Relaxed structures: TiIrCu4

Biaxial strain was applied to TiIrCu4 in the (001) plane. Positive strain is tensile. The atoms and the rest of the lattice relaxed, so that the only stress is the imposed one.

TiIrCu4 (F-43m), relaxed in r2SCAN+rVV10+SOC (our DFT code):
{"group": "F-43m", "cell": {"a": 6.66}, "sites": [["Cu", "16e", 0.1248, 0.1248, 0.3752], ["Ir", "4d", 0.25, 0.25, 0.75], ["Ti", "4a", 0, 0, 0]]}

TiIrCu4 (F-43m), relaxed in HISS (our DFT code):
{"group": "F-43m", "cell": {"a": 6.693}, "sites": [["Cu", "16e", 0.1248, 0.1248, 0.6248], ["Ir", "4c", 0.25, 0.25, 0.25], ["Ti", "4a", 0, 0, 0]]}

TiIrCu4 (F-43m), relaxed in LDA (SIESTA):
{"group": "F-43m", "cell": {"a": 6.593}, "sites": [["Cu", "16e", 0.1248, 0.1248, 0.3752], ["Ir", "4d", 0.25, 0.25, 0.75], ["Ti", "4a", 0, 0, 0]]}

TiIrCu4 (F-43m), -1.2% biaxial strain in the (001) plane, relaxed in r2SCAN (our DFT code):
{"group": "I-4m2", "cell": {"a": 4.669, "c": 6.755}, "sites": [["Cu", "8i", 0, 0.2497, 0.3751], ["Ir", "2d", 0, 0.5, 0.75], ["Ti", "2a", 0, 0, 0]]}

TiIrCu4 (F-43m), -1.2% biaxial strain in the (001) plane, relaxed in PBEsol (our DFT code):
{"group": "I-4m2", "cell": {"a": 4.65, "c": 6.728}, "sites": [["Cu", "8i", 0, 0.2497, 0.3752], ["Ir", "2d", 0, 0.5, 0.75], ["Ti", "2a", 0, 0, 0]]}

TiIrCu4 (F-43m), -1.2% biaxial strain in the (001) plane, relaxed in r2SCAN+rVV10+SOC (our DFT code):
{"group": "I-4m2", "cell": {"a": 4.653, "c": 6.732}, "sites": [["Cu", "8i", 0, 0.2497, 0.3752], ["Ir", "2d", 0, 0.5, 0.75], ["Ti", "2a", 0, 0, 0]]}

TiIrCu4 (F-43m), -1.2% biaxial strain in the (001) plane, relaxed in HSE06 (our DFT code):
{"group": "I-4m2", "cell": {"a": 4.69, "c": 6.783}, "sites": [["Cu", "8i", 0, 0.2497, 0.3752], ["Ir", "2d", 0, 0.5, 0.75], ["Ti", "2a", 0, 0, 0]]}

TiIrCu4 (F-43m), -1.2% biaxial strain in the (001) plane, relaxed in HISS (our DFT code):
{"group": "I-4m2", "cell": {"a": 4.676, "c": 6.763}, "sites": [["Cu", "8i", 0, 0.2497, 0.3752], ["Ir", "2d", 0, 0.5, 0.75], ["Ti", "2a", 0, 0, 0]]}

TiIrCu4 (F-43m), -1.2% biaxial strain in the (001) plane, relaxed in LDA (SIESTA):
{"group": "I-4m2", "cell": {"a": 4.606, "c": 6.667}, "sites": [["Cu", "8i", 0, 0.2497, 0.3753], ["Ir", "2d", 0, 0.5, 0.75], ["Ti", "2a", 0, 0, 0]]}

TiIrCu4 (F-43m), +1.2% biaxial strain in the (001) plane, relaxed in r2SCAN (our DFT code):
{"group": "I-4m2", "cell": {"a": 4.783, "c": 6.615}, "sites": [["Cu", "8i", 0, 0.2497, 0.3752], ["Ir", "2d", 0, 0.5, 0.75], ["Ti", "2a", 0, 0, 0]]}

TiIrCu4 (F-43m), +1.2% biaxial strain in the (001) plane, relaxed in PBEsol (our DFT code):
{"group": "I-4m2", "cell": {"a": 4.763, "c": 6.588}, "sites": [["Cu", "8i", 0, 0.2497, 0.3752], ["Ir", "2d", 0, 0.5, 0.75], ["Ti", "2a", 0, 0, 0]]}

TiIrCu4 (F-43m), +1.2% biaxial strain in the (001) plane, relaxed in r2SCAN+rVV10+SOC (our DFT code):
{"group": "I-4m2", "cell": {"a": 4.766, "c": 6.592}, "sites": [["Cu", "8i", 0, 0.2497, 0.3752], ["Ir", "2d", 0, 0.5, 0.75], ["Ti", "2a", 0, 0, 0]]}

TiIrCu4 (F-43m), +1.2% biaxial strain in the (001) plane, relaxed in HSE06 (our DFT code):
{"group": "I-4m2", "cell": {"a": 4.804, "c": 6.644}, "sites": [["Cu", "8i", 0, 0.2497, 0.6248], ["Ir", "2c", 0, 0.5, 0.25], ["Ti", "2a", 0, 0, 0]]}

TiIrCu4 (F-43m), +1.2% biaxial strain in the (001) plane, relaxed in HISS (our DFT code):
{"group": "I-4m2", "cell": {"a": 4.789, "c": 6.622}, "sites": [["Cu", "8i", 0, 0.2496, 0.3751], ["Ir", "2d", 0, 0.5, 0.75], ["Ti", "2a", 0, 0, 0]]}

TiIrCu4 (F-43m), +1.2% biaxial strain in the (001) plane, relaxed in LDA (SIESTA):
{"group": "I-4m2", "cell": {"a": 4.718, "c": 6.526}, "sites": [["Cu", "8i", 0, 0.2495, 0.3751], ["Ir", "2d", 0, 0.5, 0.75], ["Ti", "2a", 0, 0, 0]]}

TiIrCu4 (F-43m), +2.4% biaxial strain in the (001) plane, relaxed in r2SCAN (our DFT code):
{"group": "I-4m2", "cell": {"a": 4.84, "c": 6.548}, "sites": [["Cu", "8i", 0, 0.2497, 0.3752], ["Ir", "2d", 0, 0.5, 0.75], ["Ti", "2a", 0, 0, 0]]}

TiIrCu4 (F-43m), +2.4% biaxial strain in the (001) plane, relaxed in PBEsol (our DFT code):
{"group": "I-4m2", "cell": {"a": 4.82, "c": 6.522}, "sites": [["Cu", "8i", 0, 0.2497, 0.3752], ["Ir", "2d", 0, 0.5, 0.75], ["Ti", "2a", 0, 0, 0]]}

TiIrCu4 (F-43m), +2.4% biaxial strain in the (001) plane, relaxed in r2SCAN+rVV10+SOC (our DFT code):
{"group": "I-4m2", "cell": {"a": 4.823, "c": 6.525}, "sites": [["Cu", "8i", 0, 0.2497, 0.6248], ["Ir", "2c", 0, 0.5, 0.25], ["Ti", "2a", 0, 0, 0]]}

TiIrCu4 (F-43m), +2.4% biaxial strain in the (001) plane, relaxed in HSE06 (our DFT code):
{"group": "I-4m2", "cell": {"a": 4.861, "c": 6.575}, "sites": [["Cu", "8i", 0, 0.2497, 0.3752], ["Ir", "2d", 0, 0.5, 0.75], ["Ti", "2a", 0, 0, 0]]}

TiIrCu4 (F-43m), +2.4% biaxial strain in the (001) plane, relaxed in HISS (our DFT code):
{"group": "I-4m2", "cell": {"a": 4.846, "c": 6.554}, "sites": [["Cu", "8i", 0, 0.2496, 0.3751], ["Ir", "2d", 0, 0.5, 0.75], ["Ti", "2a", 0, 0, 0]]}

TiIrCu4 (F-43m), +2.4% biaxial strain in the (001) plane, relaxed in LDA (SIESTA):
{"group": "I-4m2", "cell": {"a": 4.774, "c": 6.46}, "sites": [["Cu", "8i", 0, 0.2494, 0.3751], ["Ir", "2d", 0, 0.5, 0.75], ["Ti", "2a", 0, 0, 0]]}

TiIrCu4 (F-43m), +2.4% biaxial strain in the (001) plane, other dimensions held, relaxed in r2SCAN (our DFT code):
{"group": "I-4m2", "cell": {"a": 4.84, "c": 6.684}, "sites": [["Cu", "8i", 0, 0.2497, 0.3752], ["Ir", "2d", 0, 0.5, 0.75], ["Ti", "2a", 0, 0, 0]]}

TiIrCu4 (F-43m), +2.4% biaxial strain in the (001) plane, other dimensions held, relaxed in PBEsol (our DFT code):
{"group": "I-4m2", "cell": {"a": 4.82, "c": 6.656}, "sites": [["Cu", "8i", 0, 0.2497, 0.3753], ["Ir", "2d", 0, 0.5, 0.75], ["Ti", "2a", 0, 0, 0]]}

TiIrCu4 (F-43m), +2.4% biaxial strain in the (001) plane, other dimensions held, relaxed in r2SCAN+rVV10+SOC (our DFT code):
{"group": "I-4m2", "cell": {"a": 4.823, "c": 6.66}, "sites": [["Cu", "8i", 0, 0.2497, 0.6248], ["Ir", "2c", 0, 0.5, 0.25], ["Ti", "2a", 0, 0, 0]]}

TiIrCu4 (F-43m), +2.4% biaxial strain in the (001) plane, other dimensions held, relaxed in HSE06 (our DFT code):
{"group": "I-4m2", "cell": {"a": 4.861, "c": 6.713}, "sites": [["Cu", "8i", 0, 0.2497, 0.3753], ["Ir", "2d", 0, 0.5, 0.75], ["Ti", "2a", 0, 0, 0]]}

TiIrCu4 (F-43m), +2.4% biaxial strain in the (001) plane, other dimensions held, relaxed in HISS (our DFT code):
{"group": "I-4m2", "cell": {"a": 4.846, "c": 6.693}, "sites": [["Cu", "8i", 0, 0.2496, 0.3752], ["Ir", "2d", 0, 0.5, 0.75], ["Ti", "2a", 0, 0, 0]]}

TiIrCu4 (F-43m), +2.4% biaxial strain in the (001) plane, other dimensions held, relaxed in LDA (SIESTA):
{"group": "I-4m2", "cell": {"a": 4.774, "c": 6.594}, "sites": [["Cu", "8i", 0, 0.2495, 0.3752], ["Ir", "2d", 0, 0.5, 0.75], ["Ti", "2a", 0, 0, 0]]}
